Relaxed structures: HgBrI

Hydrostatic pressure was applied to HgBrI. The atoms and the lattice relaxed at each pressure.

HgBrI (Cmc21), relaxed in HSE06+D3 (VASP):
{"group": "Cmc2_1", "cell": {"a": 4.843, "b": 7.353, "c": 13.382}, "sites": [["Br", "4a", 0, 0.4044, 0.8732], ["Hg", "4a", 0, 0.1625, 0.0008], ["I", "4a", 0, 0.0977, 0.6343]]}

HgBrI (Cmc21), relaxed in rev-vdW-DF2 (VASP):
{"group": "Cmc2_1", "cell": {"a": 4.551, "b": 7.284, "c": 12.976}, "sites": [["Br", "4a", 0, 0.4149, 0.8688], ["Hg", "4a", 0, 0.1566, 0.0001], ["I", "4a", 0, 0.1152, 0.6393]]}

HgBrI (Cmc21), relaxed in r2SCAN+D3(BJ) (VASP):
{"group": "Cmc2_1", "cell": {"a": 4.635, "b": 7.228, "c": 13.09}, "sites": [["Br", "4a", 0, 0.4149, 0.8715], ["Hg", "4a", 0, 0.1581, 0.9996], ["I", "4a", 0, 0.1098, 0.6372]]}

HgBrI (Cmc21), relaxed in LDA (GPAW):
{"group": "Cmc2_1", "cell": {"a": 4.391, "b": 7.014, "c": 12.453}, "sites": [["Br", "4a", 0, 0.4407, 0.8709], ["Hg", "4a", 0, 0.1587, 0.9995], ["I", "4a", 0, 0.136, 0.6379]]}

HgBrI (Cmc21), at 1 GPa, relaxed in HSE06+D3 (VASP):
{"group": "Cmc2_1", "cell": {"a": 4.515, "b": 7.248, "c": 12.887}, "sites": [["Br", "4a", 0, 0.412, 0.8689], ["Hg", "4a", 0, 0.1614, 0.0006], ["I", "4a", 0, 0.1059, 0.6389]]}

HgBrI (Cmc21), at 1 GPa, relaxed in rev-vdW-DF2 (VASP):
{"group": "Cmc2_1", "cell": {"a": 4.337, "b": 7.227, "c": 12.729}, "sites": [["Br", "4a", 0, 0.4202, 0.8666], ["Hg", "4a", 0, 0.1546, 0.9996], ["I", "4a", 0, 0.1214, 0.6421]]}

HgBrI (Cmc21), at 1 GPa, relaxed in r2SCAN+D3(BJ) (VASP):
{"group": "Cmc2_1", "cell": {"a": 4.399, "b": 7.184, "c": 12.828}, "sites": [["Br", "4a", 0, 0.4177, 0.8687], ["Hg", "4a", 0, 0.1561, 0.9992], ["I", "4a", 0, 0.1144, 0.6404]]}

HgBrI (Cmc21), at 2 GPa, relaxed in HSE06+D3 (VASP) (doubtful: two programs disagree under rev-vdW-DF2):
{"group": "Cmc2_1", "cell": {"a": 4.344, "b": 7.176, "c": 12.651}, "sites": [["Br", "4a", 0, 0.417, 0.8672], ["Hg", "4a", 0, 0.159, 0.0001], ["I", "4a", 0, 0.1128, 0.6411]]}

HgBrI (Cmc21), at 2 GPa, relaxed in rev-vdW-DF2 (VASP) (doubtful: two programs disagree under rev-vdW-DF2):
{"group": "Cmc2_1", "cell": {"a": 4.216, "b": 7.164, "c": 12.558}, "sites": [["Br", "4a", 0, 0.4281, 0.8656], ["Hg", "4a", 0, 0.1542, 0.9992], ["I", "4a", 0, 0.1278, 0.6435]]}

HgBrI (Cmc21), at 2 GPa, relaxed in r2SCAN+D3(BJ) (VASP) (doubtful: two programs disagree under rev-vdW-DF2):
{"group": "Cmc2_1", "cell": {"a": 4.263, "b": 7.134, "c": 12.655}, "sites": [["Br", "4a", 0, 0.4221, 0.8672], ["Hg", "4a", 0, 0.155, 0.9989], ["I", "4a", 0, 0.1194, 0.6422]]}

HgBrI (Cmc21), at 4 GPa, relaxed in HSE06+D3 (VASP):
{"group": "Cmc2_1", "cell": {"a": 4.065, "b": 7.044, "c": 12.231}, "sites": [["Br", "4a", 0, 0.4998, 0.3701], ["Hg", "4a", 0, 0.1666, 0.4983], ["I", "4a", 0, 0.1669, 0.1399]]}

HgBrI (Cmc21), at 4 GPa, relaxed in r2SCAN+D3(BJ) (VASP):
{"group": "Cmc2_1", "cell": {"a": 4.057, "b": 7.027, "c": 12.292}, "sites": [["Br", "4a", 0, 0.4999, 0.8689], ["Hg", "4a", 0, 0.1666, 0.4982], ["I", "4a", 0, 0.1668, 0.1412]]}

HgBrI (Cmc21), at 4 GPa, relaxed in LDA (GPAW):
{"group": "Cmc2_1", "cell": {"a": 3.994, "b": 6.92, "c": 11.952}, "sites": [["Br", "4a", 0, 0.4998, 0.3668], ["Hg", "4a", 0, 0.1667, 0.4979], ["I", "4a", 0, 0.1666, 0.1436]]}

HgBrI (Cmc21), at 4 GPa, relaxed in vdW-DF-C09 (SIESTA) (doubtful):
{"group": "Cmc2_1", "cell": {"a": 4.015, "b": 6.954, "c": 12.174}, "sites": [["Br", "4a", 0, 0.5, 0.3663], ["Hg", "4a", 0, 0.1668, 0.9978], ["I", "4a", 0, 0.1665, 0.6442]]}
